Y5Al2N7 (R-3m)

Y5Al2N7 was derived from Sc5Al2N7 (R-3m; itself made from ScN by substitution) by replacing Sc by Y.

Method
The geometry is from PBE (VASP, 520 eV cutoff) under symmetry constraints. Values from the machine-learned potential PET-MAD-S 1.6 follow a separate relaxation.

Computing times, on virtual CPUs of a shared server
Method | k-points | One run
PBE (VASP) | 11×11×11 | 4.1 min on 16 CPUs
PET-MAD-S 1.6 | n/a | under 1 s on 1 CPU
One run is the wall time to compute the 14-atom cell from scratch, at fixed geometry with those k-points, plus any analysis of its bands, orbitals and charges, which differs between methods.

A machine-learned potential finds that this structure, once disturbed, distorts and gains at least 97 meV per atom.

Structure
The crystal is trigonal, R-3m (No. 166, hexagonal axes), with a = 3.332 Å, c = 56.677 Å. Its sites are N 6c (0, 0, 0.2065), 3b (0, 0, 1/2), 6c (0, 0, 0.0764), 6c (0, 0, 0.3588); Al 6c (0, 0, 0.1464); Y 6c (0, 0, 0.4352), 6c (0, 0, 0.2824), 3a (0, 0, 0). Y has 6 N at 2.39 to 2.41 Å; Al has 6 N at 2.22 to 2.24 Å.

Stability
At 0 K, PET-MAD-S 1.6 finds it unstable, with imaginary vibration at the zone centre (down to 186i cm⁻¹).

Properties
Method | Band gap (eV) | Formation energy (eV/atom) | Volume per atom (Å³) | Bulk modulus (GPa)
PBE | 0.21 | −1.394 | 12.97 | n/a
PET-MAD-S 1.6 | n/a | −1.649 | 12.85 | 171